Crystal record: Nb2Hf2C3 (R3m)

Nb2Hf2C3 was modelled from Cr2Hf2C3 (R3m; itself made from Nb4C3 by substitution) by replacing Cr by Nb.

How was it computed?
We optimised the atoms and lattice with plane-wave r2SCAN in VASP, keeping the symmetry. For comparison we relaxed it with PBEsol (VASP), the machine-learned potential MACE-MPA-0 and SG4 (VASP).

Computing times, on virtual CPUs of a shared Intel Xeon server
Method | k-points | One run
r2SCAN (VASP) | 13×13×13 | 2.9 min on 8 CPUs
PBEsol (VASP) | 13×13×13 | 2.4 min on 4 CPUs
SG4 (VASP) | 13×13×13 | 4.7 min on 2 CPUs
MACE-MPA-0 | n/a | under 1 s on 1 CPU
One run is the wall time to compute the 7-atom cell from scratch, at fixed geometry with those k-points, plus any analysis of its bands, orbitals and charges, which differs between methods.

A machine-learned potential finds that this structure, once disturbed, distorts and gains at least 29 meV per atom. The formation energy's elemental references include diamond-cubic C. SG4 is a GGA for solids, built on the semiclassical atom's expansion to fourth order. The density of states is a broadened average over interpolated bands, and can be 20% or more from the value at the Fermi level itself.

What does the calculation predict?
Property | Method and value
Formation energy (eV/atom) | r2SCAN gives −0.843, PBEsol gives −0.757, MACE-MPA-0 gives −0.712
Volume per atom (Å³) | r2SCAN gives 13.28, PBEsol gives 12.99, MACE-MPA-0 gives 13.34, SG4 gives 12.98
Density of states at E_F (states/eV per atom) | r2SCAN gives 0.37, PBEsol gives 0.41, SG4 gives 0.41

It has no band gap in r2SCAN, and the states at the Fermi level are mainly Nb d and Hf d.

What is known of its stability?
At 0 K, MACE-MPA-0 finds it unstable against strain.

Where are the atoms?
The crystal is trigonal, R3m (No. 160, hexagonal axes), with a = 3.230 Å, c = 30.864 Å. Its sites are C 3a (0, 0, 0.2473), 3a (0, 0, 0.0020), 3a (0, 0, 0.7530); Nb 3a (0, 0, 0.3761), 3a (0, 0, 0.1212); Hf 3a (0, 0, 0.6264), 3a (0, 0, 0.8741).